Relaxed structures: Cu2Sn

In Cu2Sn, one Sn atom in 8 was replaced by Ga, Cd or Bi. All runs used one cell of 24 atoms, in which the atoms and the lattice relaxed.

Cu2Sn (P4/nmm), relaxed in r2SCAN:
{"group": "P4/nmm", "origin": 2, "cell": {"a": 3.904, "c": 6.178}, "sites": [["Cu", "2a", 0.25, 0.75, 0], ["Cu", "2c", 0.25, 0.25, 0.2622], ["Sn", "2c", 0.25, 0.25, 0.6887]]}

Cu2Sn (P4/nmm), relaxed in PBEsol:
{"group": "P4/nmm", "origin": 2, "cell": {"a": 3.872, "c": 6.168}, "sites": [["Cu", "2a", 0.25, 0.75, 0], ["Cu", "2c", 0.25, 0.25, 0.2611], ["Sn", "2c", 0.25, 0.25, 0.6858]]}

Cu2Sn (P4/nmm), relaxed in r2SCAN+SOC:
{"group": "P4/nmm", "origin": 2, "cell": {"a": 3.903, "c": 6.177}, "sites": [["Cu", "2a", 0.25, 0.75, 0], ["Cu", "2c", 0.25, 0.25, 0.2624], ["Sn", "2c", 0.25, 0.25, 0.6889]]}

Cu2Sn (P4/nmm), relaxed in HSE06:
{"group": "P4/nmm", "origin": 2, "cell": {"a": 3.924, "c": 6.265}, "sites": [["Cu", "2a", 0.25, 0.75, 0], ["Cu", "2c", 0.25, 0.25, 0.2662], ["Sn", "2c", 0.25, 0.25, 0.6888]]}

Ga substituting for Sn in Cu2Sn (P4/nmm), 1 in 8, relaxed in r2SCAN:
{"group": "I4mm", "cell": {"a": 7.73, "c": 12.384}, "sites": [["Cu", "2a", 0, 0, 0.1422], ["Cu", "2a", 0, 0, 0.6324], ["Cu", "4b", 0, 0.5, 0.1294], ["Cu", "8c", 0.2444, 0.2444, 0.3671], ["Cu", "8d", 0, 0.2461, 0.4988], ["Cu", "8d", 0, 0.2471, 0.9991], ["Ga", "2a", 0, 0, 0.3512], ["Sn", "2a", 0, 0, 0.8428], ["Sn", "4b", 0, 0.5, 0.3435], ["Sn", "8c", 0.2489, 0.2489, 0.1563]]}

Ga substituting for Sn in Cu2Sn (P4/nmm), 1 in 8, relaxed in PBEsol:
{"group": "I4mm", "cell": {"a": 7.671, "c": 12.366}, "sites": [["Cu", "2a", 0, 0, 0.1412], ["Cu", "2a", 0, 0, 0.6319], ["Cu", "4b", 0, 0.5, 0.1288], ["Cu", "8c", 0.2446, 0.2446, 0.3678], ["Cu", "8d", 0, 0.2463, 0.4989], ["Cu", "8d", 0, 0.2471, 0.9992], ["Ga", "2a", 0, 0, 0.3488], ["Sn", "2a", 0, 0, 0.8416], ["Sn", "4b", 0, 0.5, 0.3419], ["Sn", "8c", 0.2489, 0.2489, 0.1578]]}

Ga substituting for Sn in Cu2Sn (P4/nmm), 1 in 8, relaxed in r2SCAN+SOC:
{"group": "I4mm", "cell": {"a": 7.73, "c": 12.378}, "sites": [["Cu", "2a", 0, 0, 0.1424], ["Cu", "2a", 0, 0, 0.6325], ["Cu", "4b", 0, 0.5, 0.1295], ["Cu", "8c", 0.2444, 0.2444, 0.3671], ["Cu", "8d", 0, 0.2461, 0.4988], ["Cu", "8d", 0, 0.2471, 0.9991], ["Ga", "2a", 0, 0, 0.3512], ["Sn", "2a", 0, 0, 0.8429], ["Sn", "4b", 0, 0.5, 0.3436], ["Sn", "8c", 0.2489, 0.2489, 0.1562]]}

Ga substituting for Sn in Cu2Sn (P4/nmm), 1 in 8, relaxed in HSE06:
{"group": "I4mm", "cell": {"a": 7.772, "c": 12.576}, "sites": [["Cu", "2a", 0, 0, 0.1433], ["Cu", "2a", 0, 0, 0.634], ["Cu", "4b", 0, 0.5, 0.1318], ["Cu", "8c", 0.2442, 0.2442, 0.3652], ["Cu", "8d", 0, 0.247, 0.4992], ["Cu", "8d", 0, 0.2474, 0.999], ["Ga", "2a", 0, 0, 0.3506], ["Sn", "2a", 0, 0, 0.8427], ["Sn", "4b", 0, 0.5, 0.3435], ["Sn", "8c", 0.2492, 0.2492, 0.1563]]}

Cd substituting for Sn in Cu2Sn (P4/nmm), 1 in 8, relaxed in r2SCAN:
{"group": "I4mm", "cell": {"a": 7.738, "c": 12.514}, "sites": [["Cd", "2a", 0, 0, 0.3397], ["Cu", "2a", 0, 0, 0.1232], ["Cu", "2a", 0, 0, 0.6347], ["Cu", "4b", 0, 0.5, 0.1318], ["Cu", "8c", 0.2486, 0.2486, 0.3688], ["Cu", "8d", 0, 0.2473, 0.502], ["Cu", "8d", 0, 0.2544, 0.9981], ["Sn", "2a", 0, 0, 0.8457], ["Sn", "4b", 0, 0.5, 0.3432], ["Sn", "8c", 0.2457, 0.2457, 0.1578]]}

Cd substituting for Sn in Cu2Sn (P4/nmm), 1 in 8, relaxed in PBEsol:
{"group": "I4mm", "cell": {"a": 7.673, "c": 12.498}, "sites": [["Cd", "2a", 0, 0, 0.3393], ["Cu", "2a", 0, 0, 0.1247], ["Cu", "2a", 0, 0, 0.6335], ["Cu", "4b", 0, 0.5, 0.131], ["Cu", "8c", 0.2482, 0.2482, 0.3693], ["Cu", "8d", 0, 0.2476, 0.5017], ["Cu", "8d", 0, 0.2534, 0.9982], ["Sn", "2a", 0, 0, 0.8433], ["Sn", "4b", 0, 0.5, 0.3416], ["Sn", "8c", 0.2462, 0.2462, 0.1593]]}

Cd substituting for Sn in Cu2Sn (P4/nmm), 1 in 8, relaxed in r2SCAN+SOC:
{"group": "I4mm", "cell": {"a": 7.739, "c": 12.505}, "sites": [["Cd", "2a", 0, 0, 0.3399], ["Cu", "2a", 0, 0, 0.1234], ["Cu", "2a", 0, 0, 0.6347], ["Cu", "4b", 0, 0.5, 0.1319], ["Cu", "8c", 0.2486, 0.2486, 0.3687], ["Cu", "8d", 0, 0.2473, 0.502], ["Cu", "8d", 0, 0.2544, 0.9981], ["Sn", "2a", 0, 0, 0.8457], ["Sn", "4b", 0, 0.5, 0.3433], ["Sn", "8c", 0.2457, 0.2457, 0.1576]]}

Cd substituting for Sn in Cu2Sn (P4/nmm), 1 in 8, relaxed in HSE06:
{"group": "I4mm", "cell": {"a": 7.788, "c": 12.689}, "sites": [["Cd", "2a", 0, 0, 0.3391], ["Cu", "2a", 0, 0, 0.1237], ["Cu", "2a", 0, 0, 0.6377], ["Cu", "4b", 0, 0.5, 0.1338], ["Cu", "8c", 0.2489, 0.2489, 0.3668], ["Cu", "8d", 0, 0.2472, 0.5023], ["Cu", "8d", 0, 0.2552, 0.998], ["Sn", "2a", 0, 0, 0.8465], ["Sn", "4b", 0, 0.5, 0.3431], ["Sn", "8c", 0.2453, 0.2453, 0.1578]]}

Bi substituting for Sn in Cu2Sn (P4/nmm), 1 in 8, relaxed in r2SCAN:
{"group": "I4mm", "cell": {"a": 7.866, "c": 12.372}, "sites": [["Bi", "2a", 0, 0, 0.3423], ["Cu", "2a", 0, 0, 0.1215], ["Cu", "2a", 0, 0, 0.6304], ["Cu", "4b", 0, 0.5, 0.1323], ["Cu", "8c", 0.2464, 0.2464, 0.8699], ["Cu", "8d", 0, 0.253, 0.0003], ["Cu", "8d", 0, 0.2532, 0.5013], ["Sn", "2a", 0, 0, 0.8458], ["Sn", "4b", 0, 0.5, 0.3451], ["Sn", "8c", 0.2489, 0.2489, 0.6549]]}

Bi substituting for Sn in Cu2Sn (P4/nmm), 1 in 8, relaxed in PBEsol:
{"group": "I4mm", "cell": {"a": 7.787, "c": 12.384}, "sites": [["Bi", "2a", 0, 0, 0.3401], ["Cu", "2a", 0, 0, 0.1212], ["Cu", "2a", 0, 0, 0.63], ["Cu", "4b", 0, 0.5, 0.1319], ["Cu", "8c", 0.2467, 0.2467, 0.8704], ["Cu", "8d", 0, 0.2528, 0.5013], ["Cu", "8d", 0, 0.2532, 0.0001], ["Sn", "2a", 0, 0, 0.8439], ["Sn", "4b", 0, 0.5, 0.3433], ["Sn", "8c", 0.2493, 0.2493, 0.6568]]}

Bi substituting for Sn in Cu2Sn (P4/nmm), 1 in 8, relaxed in r2SCAN+SOC:
{"group": "I4mm", "cell": {"a": 7.863, "c": 12.378}, "sites": [["Bi", "2a", 0, 0, 0.3422], ["Cu", "2a", 0, 0, 0.1216], ["Cu", "2a", 0, 0, 0.6304], ["Cu", "4b", 0, 0.5, 0.1326], ["Cu", "8c", 0.2461, 0.2461, 0.8697], ["Cu", "8d", 0, 0.2531, 0.0004], ["Cu", "8d", 0, 0.2535, 0.5013], ["Sn", "2a", 0, 0, 0.8458], ["Sn", "4b", 0, 0.5, 0.3452], ["Sn", "8c", 0.2487, 0.2487, 0.6547]]}

Bi substituting for Sn in Cu2Sn (P4/nmm), 1 in 8, relaxed in HSE06:
{"group": "I4mm", "cell": {"a": 7.903, "c": 12.543}, "sites": [["Bi", "2a", 0, 0, 0.3429], ["Cu", "2a", 0, 0, 0.125], ["Cu", "2a", 0, 0, 0.6324], ["Cu", "4b", 0, 0.5, 0.134], ["Cu", "8c", 0.2466, 0.2466, 0.8677], ["Cu", "8d", 0, 0.2521, 0.0003], ["Cu", "8d", 0, 0.2529, 0.501], ["Sn", "2a", 0, 0, 0.8455], ["Sn", "4b", 0, 0.5, 0.3451], ["Sn", "8c", 0.2489, 0.2489, 0.655]]}
